Relaxed structures: CdZnSeTe

One point defect at a time was put into CdZnSeTe: Se vacancy (next to 3 Cd and 1 Zn); Zn-on-Cd antisite (site 2 of 3); Cd-on-Te antisite (site 2 of 3). The perfect cell has 24 atoms. Its lattice was held, and the atoms relaxed.

CdZnSeTe (Cm), relaxed in r2SCAN+rVV10:
{"group": "Cm", "cell": {"a": 22.474, "b": 4.292, "c": 7.448, "beta": 109.34}, "sites": [["Cd", "2a", 0.1787, 0.5, 0.0102], ["Cd", "2a", 0.4957, 0, 0.5074], ["Cd", "2a", 0.4981, 0.5, 0.9819], ["Se", "2a", 0.2925, 0, 0.6258], ["Se", "2a", 0.3013, 0.5, 0.1379], ["Se", "2a", 0.4464, 0.5, 0.6115], ["Te", "2a", 0.1284, 0, 0.1416], ["Te", "2a", 0.1289, 0.5, 0.6176], ["Te", "2a", 0.4482, 0, 0.1135], ["Zn", "2a", 0.176, 0, 0.5114], ["Zn", "2a", 0.3259, 0, 0.9901], ["Zn", "2a", 0.3297, 0.5, 0.5011]]}

A neutral Se vacancy (next to 3 Cd and 1 Zn) in CdZnSeTe (Cm), 24-atom cell, relaxed in r2SCAN:
23
Lattice="0 8.6374 0 2.497 -4.3187 -7.0646 -8.794 -2.1594 -7.0839" pbc="T T T"
Te -4.938 0.015 -9.65
Te -4.934 4.3 -9.648
Zn -4.496 -2.153 -8.22
Zn -4.424 2.149 -8.199
Se -2.088 -2.153 -7.395
Se -2.038 2.157 -7.383
Cd 2.37 0 -7.103
Te -6.312 -2.181 -6.326
Te -6.184 2.176 -6.271
Zn -2.228 4.322 -6.165
Cd 1.982 4.31 -6.151
Zn -1.651 -0.004 -5.878
Se 0.668 -0.003 -5.055
Cd -5.629 -0.05 -4.718
Cd -5.578 4.369 -4.664
Se -3.151 -0.002 -3.832
Cd 1.225 2.402 -3.784
Se -3.049 4.322 -3.824
Cd 1.239 6.256 -3.762
Zn -2.914 2.102 -2.411
Zn -2.899 6.536 -2.418
Te -0.499 1.98 -1.468
Te -0.494 6.655 -1.467

A neutral Se vacancy (next to 3 Cd and 1 Zn) in CdZnSeTe (Cm), 24-atom cell, relaxed in PBEsol:
23
Lattice="0 8.5708 0 2.477 -4.2854 -7.0048 -8.7147 -2.1427 -7.0207" pbc="T T T"
Te -4.887 0.02 -9.579
Te -4.888 4.263 -9.573
Zn -4.458 -2.136 -8.159
Zn -4.382 2.135 -8.127
Se -2.071 -2.129 -7.335
Se -2.014 2.136 -7.321
Cd 2.355 0.004 -7.059
Te -6.281 -2.166 -6.288
Te -6.132 2.159 -6.215
Zn -2.198 4.29 -6.103
Cd 1.952 4.28 -6.072
Zn -1.64 -0.003 -5.836
Se 0.673 -0.006 -5.017
Cd -5.579 -0.059 -4.687
Cd -5.517 4.343 -4.637
Se -3.124 -0.002 -3.798
Se -3.02 4.291 -3.773
Cd 1.218 2.357 -3.738
Cd 1.23 6.211 -3.73
Zn -2.895 2.088 -2.383
Zn -2.873 6.486 -2.388
Te -0.487 1.946 -1.44
Te -0.475 6.63 -1.442

A neutral Zn-on-Cd antisite (site 2 of 3) in CdZnSeTe (Cm), 24-atom cell, relaxed in r2SCAN:
24
Lattice="0 8.6374 0 2.497 -4.3187 -7.0646 -8.794 -2.1594 -7.0839" pbc="T T T"
Te -5.139 4.314 -9.677
Te -4.966 0.006 -9.623
Zn -0.586 -2.163 -9.462
Zn -0.541 2.163 -9.452
Zn -4.457 -2.188 -8.234
Zn -4.42 2.189 -8.221
Se -2.104 -2.173 -7.374
Se -2.055 2.172 -7.353
Cd 2.415 0.004 -6.966
Cd 2.412 4.314 -6.965
Te -6.18 -2.155 -6.266
Te -6.169 2.156 -6.268
Zn -1.726 -0.024 -5.928
Zn -1.701 4.341 -5.925
Se 0.625 -0.1 -5.012
Se 0.638 4.419 -5.006
Cd -5.682 0 -4.599
Cd -5.62 4.321 -4.639
Se -3.183 -0.004 -3.789
Se -3.146 4.322 -3.786
Zn 1.121 -2.159 -3.663
Cd 1.197 2.158 -3.646
Te -0.538 6.479 -1.606
Te -0.627 2.158 -1.539

A neutral Zn-on-Cd antisite (site 2 of 3) in CdZnSeTe (Cm), 24-atom cell, relaxed in PBEsol:
24
Lattice="0 8.5708 0 2.477 -4.2854 -7.0048 -8.7147 -2.1427 -7.0207" pbc="T T T"
Te -5.092 4.281 -9.59
Te -4.924 0.005 -9.539
Zn -0.586 -2.146 -9.381
Zn -0.54 2.146 -9.371
Zn -4.416 -2.171 -8.162
Zn -4.381 2.172 -8.149
Se -2.082 -2.155 -7.309
Se -2.035 2.154 -7.288
Cd 2.394 0.006 -6.909
Cd 2.393 4.279 -6.908
Te -6.127 -2.139 -6.207
Te -6.117 2.139 -6.21
Zn -1.712 -0.021 -5.882
Zn -1.687 4.306 -5.878
Se 0.625 -0.095 -4.968
Se 0.638 4.381 -4.962
Cd -5.631 0 -4.557
Cd -5.571 4.286 -4.594
Se -3.15 -0.003 -3.754
Se -3.113 4.288 -3.751
Zn 1.124 -2.142 -3.634
Cd 1.19 2.142 -3.616
Te -0.529 6.429 -1.594
Te -0.618 2.141 -1.526

A neutral Cd-on-Te antisite (site 2 of 3) in CdZnSeTe (Cm), 24-atom cell, relaxed in r2SCAN:
24
Lattice="0 8.6374 0 2.497 -4.3187 -7.0646 -8.794 -2.1594 -7.0839" pbc="T T T"
Cd -6.133 2.099 -13.918
Zn -0.616 2.178 -9.552
Zn -0.573 -2.219 -9.485
Te -5.013 -0.088 -9.484
Te -4.992 4.385 -9.524
Zn -4.03 2.144 -8.626
Zn -4.507 -2.182 -7.856
Se -2.072 -2.18 -7.322
Se -2.011 2.148 -7.338
Cd 2.152 0.019 -7.111
Cd -6.414 2.311 -7.133
Zn -1.734 -0.063 -5.897
Zn -1.717 4.352 -5.893
Te -6.083 6.458 -5.784
Se 0.643 4.288 -5.082
Se 0.601 -0.002 -5.024
Cd -5.681 0.817 -4.629
Cd -5.643 3.694 -4.589
Se -3.241 -0.005 -3.849
Se -3.143 4.291 -3.768
Cd 1.14 2.184 -3.572
Cd 1.173 6.422 -3.624
Te -0.678 6.592 -1.56
Te -0.653 2.022 -1.463

A neutral Cd-on-Te antisite (site 2 of 3) in CdZnSeTe (Cm), 24-atom cell, relaxed in PBEsol:
24
Lattice="0 8.5708 0 2.477 -4.2854 -7.0048 -8.7147 -2.1427 -7.0207" pbc="T T T"
Cd -6.06 2.077 -13.787
Zn -0.627 2.155 -9.471
Te -4.914 4.36 -9.476
Zn -0.573 -2.205 -9.394
Te -4.948 -0.1 -9.428
Zn -4.021 2.124 -8.514
Zn -4.466 -2.169 -7.806
Se -2.044 -2.166 -7.257
Se -1.982 2.125 -7.264
Cd -6.367 2.375 -7.125
Cd 2.09 0.013 -7.013
Zn -1.721 -0.06 -5.84
Zn -1.7 4.307 -5.846
Te -6.009 6.421 -5.723
Se 0.65 4.253 -5.033
Se 0.591 -0.009 -4.93
Cd -5.651 0.796 -4.667
Cd -5.604 3.673 -4.581
Se -3.227 -0.001 -3.815
Se -3.123 4.244 -3.74
Cd 1.189 6.353 -3.566
Cd 1.153 2.179 -3.524
Te -0.666 6.531 -1.531
Te -0.631 2.007 -1.432

A neutral Cd-on-Te antisite (site 2 of 3) in CdZnSeTe (Cm), 24-atom cell, relaxed in r2SCAN+rVV10:
24
Lattice="0 8.5839 0 2.4834 -4.292 -7.0219 -8.7548 -2.146 -7.0442" pbc="T T T"
Cd -6.099 2.084 -13.836
Zn -0.623 2.166 -9.499
Te -4.964 4.366 -9.467
Zn -0.585 -2.204 -9.427
Te -4.988 -0.087 -9.434
Zn -3.99 2.134 -8.586
Zn -4.486 -2.159 -7.803
Se -2.062 -2.163 -7.277
Se -1.993 2.136 -7.282
Cd -6.381 2.304 -7.148
Cd 2.146 0.023 -7.037
Zn -1.727 -0.06 -5.856
Zn -1.715 4.325 -5.856
Te -6.052 6.425 -5.733
Se 0.637 4.262 -5.053
Se 0.593 0.001 -4.97
Cd -5.674 0.785 -4.654
Cd -5.625 3.641 -4.586
Se -3.237 -0.003 -3.828
Se -3.139 4.264 -3.748
Cd 1.177 6.376 -3.594
Cd 1.134 2.182 -3.533
Te -0.679 6.547 -1.547
Te -0.66 2.015 -1.44
